Relaxed structures: NiAuSn2

Films of NiAuSn2 with (100) faces were cut to different thicknesses. Each has the bulk's composition, and bare surfaces. Indices refer to the conventional cell of the ordered crystal (Pmmn). The in-plane lattice was held at the bulk's, and all atoms relaxed.

NiAuSn2 (Pmmn), relaxed in PBEsol:
{"group": "Pmmn", "origin": 2, "cell": {"a": 3.857, "b": 4.506, "c": 9.02}, "sites": [["Au", "2b", 0.25, 0.75, 0.6661], ["Ni", "2a", 0.25, 0.25, 0.8328], ["Sn", "2b", 0.25, 0.75, 0.3647], ["Sn", "2b", 0.25, 0.75, 0.973]]}

The (100) surface of NiAuSn2 (Pmmn), 3.8 Å film, relaxed in r2SCAN:
8
Lattice="4.5168 0 0 0 9.0284 0 0 0 14.9223" pbc="T T F"
Sn 0 0.242 6.337
Sn 0 5.639 6.447
Ni 2.258 1.477 6.741
Au 0 2.949 6.907
Au 2.258 6.079 8.016
Ni 0 7.551 8.181
Sn 2.258 3.389 8.476
Sn 2.258 8.786 8.585

The (100) surface of NiAuSn2 (Pmmn), 3.8 Å film, relaxed in PBEsol:
8
Lattice="4.5059 0 0 0 9.0177 0 0 0 14.9223" pbc="T T F"
Sn 0 0.222 6.337
Sn 0 5.621 6.511
Ni 2.253 1.461 6.715
Au 0 2.919 6.873
Au 2.253 6.099 8.049
Ni 0 7.557 8.207
Sn 2.253 3.397 8.411
Sn 2.253 8.796 8.586

The (100) surface of NiAuSn2 (Pmmn), 5.8 Å film, relaxed in r2SCAN:
12
Lattice="4.5168 0 0 0 9.0284 0 0 0 16.8446" pbc="T T F"
Sn 0 0.233 6.257
Ni 2.258 1.493 6.551
Au 0 2.973 6.72
Sn 0 5.699 6.716
Sn 2.258 3.286 8.422
Au 2.258 6.049 8.422
Ni 0 7.651 8.422
Sn 2.258 8.841 8.422
Au 0 2.973 10.125
Sn 0 5.699 10.128
Ni 2.258 1.493 10.294
Sn 0 0.233 10.588

The (100) surface of NiAuSn2 (Pmmn), 5.8 Å film, relaxed in PBEsol:
12
Lattice="4.5059 0 0 0 9.0177 0 0 0 16.8446" pbc="T T F"
Sn 0 0.234 6.282
Ni 2.253 1.503 6.566
Sn 0 5.668 6.737
Au 0 2.952 6.772
Sn 2.253 3.311 8.422
Au 2.253 6.069 8.422
Ni 0 7.637 8.422
Sn 2.253 8.836 8.422
Au 0 2.952 10.073
Sn 0 5.668 10.108
Ni 2.253 1.503 10.279
Sn 0 0.234 10.562

The (100) surface of NiAuSn2 (Pmmn), 7.7 Å film, relaxed in r2SCAN:
16
Lattice="4.5168 0 0 0 9.0284 0 0 0 18.7669" pbc="T T F"
Sn 0 0.059 6.17
Ni 2.258 1.344 6.476
Au 0 2.771 6.696
Sn 0 5.473 6.839
Sn 2.258 3.166 8.339
Ni 0 7.527 8.378
Sn 2.258 8.759 8.361
Au 2.258 5.946 8.475
Au 0 3.083 10.292
Sn 0 0.269 10.406
Ni 2.258 1.501 10.389
Sn 0 5.862 10.428
Sn 2.258 3.556 11.928
Au 2.258 6.258 12.071
Ni 0 7.684 12.291
Sn 2.258 8.969 12.597

The (100) surface of NiAuSn2 (Pmmn), 7.7 Å film, relaxed in PBEsol:
16
Lattice="4.5059 0 0 0 9.0177 0 0 0 18.7669" pbc="T T F"
Sn 0 0.067 6.206
Ni 2.253 1.356 6.501
Au 0 2.757 6.745
Sn 0 5.448 6.89
Sn 2.253 3.184 8.355
Ni 0 7.522 8.38
Sn 2.253 8.75 8.373
Au 2.253 5.959 8.513
Au 0 3.059 10.254
Sn 0 0.267 10.394
Ni 2.253 1.496 10.387
Sn 0 5.834 10.411
Sn 2.253 3.569 11.877
Au 2.253 6.261 12.022
Ni 0 7.662 12.266
Sn 2.253 8.951 12.561
